Relaxed structures: ZrAl3

In ZrAl3, one Al atom in 30 (site 1 of 3) was replaced by Sn or Pb. All runs used one cell of 40 atoms, in which the atoms and the lattice relaxed.

Sn substituting for Al (site 1 of 3) in ZrAl3 (I4/mmm), 1 in 30, relaxed in PBEsol:
{"group": "C2/m", "cell": {"a": 12.627, "b": 17.245, "c": 8.93, "beta": 134.93}, "sites": [["Al", "2b", 0, 0.5, 0], ["Al", "4g", 0, 0.2509, 0], ["Al", "4h", 0, 0.3739, 0.5], ["Al", "4i", 0.1013, 0.5, 0.3996], ["Al", "4i", 0.1044, 0, 0.4111], ["Al", "4i", 0.1917, 0.5, 0.791], ["Al", "4i", 0.1993, 0, 0.8039], ["Al", "8j", 0.101, 0.2502, 0.4011], ["Al", "8j", 0.1015, 0.1307, 0.8989], ["Al", "8j", 0.1995, 0.2499, 0.7979], ["Al", "8j", 0.1999, 0.3751, 0.2991], ["Sn", "2a", 0, 0, 0], ["Zr", "4h", 0, 0.1189, 0.5], ["Zr", "8j", 0.0994, 0.3808, 0.8991], ["Zr", "8j", 0.2012, 0.1201, 0.3019]]}

Sn substituting for Al (site 1 of 3) in ZrAl3 (I4/mmm), 1 in 30, relaxed in r2SCAN:
{"group": "C2/m", "cell": {"a": 12.677, "b": 17.291, "c": 8.965, "beta": 134.92}, "sites": [["Al", "2c", 0, 0, 0.5], ["Al", "4g", 0, 0.1262, 0], ["Al", "4h", 0, 0.249, 0.5], ["Al", "4i", 0.1012, 0, 0.8994], ["Al", "4i", 0.1051, 0.5, 0.9121], ["Al", "4i", 0.1909, 0, 0.2899], ["Al", "4i", 0.1993, 0.5, 0.3038], ["Al", "8j", 0.1011, 0.2498, 0.9012], ["Al", "8j", 0.1014, 0.3683, 0.3988], ["Al", "8j", 0.1994, 0.2501, 0.2977], ["Al", "8j", 0.1998, 0.125, 0.7991], ["Sn", "2d", 0, 0.5, 0.5], ["Zr", "4g", 0, 0.3811, 0], ["Zr", "8j", 0.0996, 0.1192, 0.3993], ["Zr", "8j", 0.2011, 0.3799, 0.8018]]}

Pb substituting for Al (site 1 of 3) in ZrAl3 (I4/mmm), 1 in 30, relaxed in PBEsol:
{"group": "C2/m", "cell": {"a": 12.633, "b": 17.289, "c": 8.935, "beta": 134.87}, "sites": [["Al", "2c", 0, 0, 0.5], ["Al", "4g", 0, 0.1263, 0], ["Al", "4h", 0, 0.2488, 0.5], ["Al", "4i", 0.102, 0, 0.8997], ["Al", "4i", 0.1068, 0.5, 0.9161], ["Al", "4i", 0.1879, 0, 0.2864], ["Al", "4i", 0.1988, 0.5, 0.3055], ["Al", "8j", 0.1013, 0.2497, 0.9014], ["Al", "8j", 0.1018, 0.367, 0.3986], ["Al", "8j", 0.1993, 0.2501, 0.297], ["Al", "8j", 0.1997, 0.1247, 0.7986], ["Pb", "2d", 0, 0.5, 0.5], ["Zr", "4g", 0, 0.381, 0], ["Zr", "8j", 0.0993, 0.1193, 0.3989], ["Zr", "8j", 0.2021, 0.3791, 0.8034]]}

Pb substituting for Al (site 1 of 3) in ZrAl3 (I4/mmm), 1 in 30, relaxed in r2SCAN:
{"group": "C2/m", "cell": {"a": 12.683, "b": 17.338, "c": 8.971, "beta": 134.85}, "sites": [["Al", "2c", 0, 0, 0.5], ["Al", "4g", 0, 0.1263, 0], ["Al", "4h", 0, 0.2486, 0.5], ["Al", "4i", 0.1019, 0, 0.8993], ["Al", "4i", 0.1078, 0.5, 0.9177], ["Al", "4i", 0.1867, 0, 0.2848], ["Al", "4i", 0.1989, 0.5, 0.3054], ["Al", "8j", 0.1015, 0.2496, 0.9017], ["Al", "8j", 0.1017, 0.3657, 0.3984], ["Al", "8j", 0.1992, 0.2501, 0.2966], ["Al", "8j", 0.1996, 0.1246, 0.7986], ["Pb", "2d", 0, 0.5, 0.5], ["Zr", "4g", 0, 0.381, 0], ["Zr", "8j", 0.0995, 0.1193, 0.3991], ["Zr", "8j", 0.2019, 0.3792, 0.8031]]}
